Crystal record: CaCu2SiTe3S (Pc)

This crystal was derived from MgCu2SiS4 (Pmn21) by replacing 75% of the S by Te in an ordered pattern, then replacing Mg by Ca.

How was it computed?
We optimised the atoms and lattice with plane-wave r2SCAN in VASP, keeping the symmetry. We then ran the hybrid HSE06 (VASP) on the result. For comparison we relaxed it with PBEsol (GPAW).

Computing times, on virtual CPUs of a shared AMD EPYC server
Method | k-points | One run
r2SCAN (VASP) | 3×3×4 | not given
PBEsol (GPAW) | 3×3×4 | 8 min on 4 CPUs
HSE06 (VASP) | 2×2×2 | not given
M06-SX (VASP) | 2×2×2 | not given
One run is the wall time to compute the 16-atom cell from scratch, at fixed geometry with those k-points, plus any analysis of its bands, orbitals and charges, which differs between methods.

Spin-orbit coupling is left out of the properties listed below, though the crystal holds Te. The formation energy's elemental references include the S8 molecule. Optical values are for the mean permittivity over polarisations, from direct transitions, broadened by 0.1 eV or more, and lack excitons, local fields and phonons. They have a k-mesh of their own (4×4×6), which can leave them a few per cent off. For HSE06 they come from the transitions of r2SCAN, all moved by the difference between the direct gaps, which can jump by a few tenths of an eV where that gap changes its k-point or its bands. The onset of absorption is not the band gap. In tests on known crystals, it was typically 23% too low in PBEsol and 8% too low in r2SCAN, but 9% too high with the hybrid HSE06. In tests on transparent crystals, the index at 589 nm was typically 11% too high in PBEsol and 6% too high in r2SCAN, and 3 or 4% off with the hybrid HSE06.

What does the calculation predict?
Property | r2SCAN | HSE06 | PBEsol
Band gap (eV) | 1.56 | 2.20 | 1.28
Formation energy (eV/atom) | −0.617 | n/a | −0.503
Volume per atom (Å³) | 26.65 | n/a | 25.88
Onset of strong absorption (10 per μm), in eV | 2.13 | 2.70 | 1.83
Reflectance at 589 nm (%) | 33.9 | 26.0 | 37.8
Refractive index at 589 nm | 3.73 | 3.08 | 3.92

In r2SCAN the gap is indirect; the valence edge is mainly Cu d and Te p; the conduction edge is mainly Te p, Si s and Cu d.

Where are the atoms?
{"space_group": "Pc (No. 7)", "abc_angstrom": [6.689, 6.991, 11.14], "angles": [90, 125.07, 90], "sites": [["Ca", "2a", 0.5977, 0.2915, 0.0166], ["Si", "2a", 0.9904, 0.3047, 0.4817], ["Te", "2a", 0.0896, 0.6586, 0.4967], ["Te", "2a", 0.6325, 0.2641, 0.4994], ["Te", "2a", 0.3345, 0.1356, 0.7047], ["S", "2a", 0.9232, 0.1591, 0.2931], ["Cu", "2a", 0.2129, 0.1967, 0.2484], ["Cu", "2a", 0.7663, 0.1471, 0.7594]]}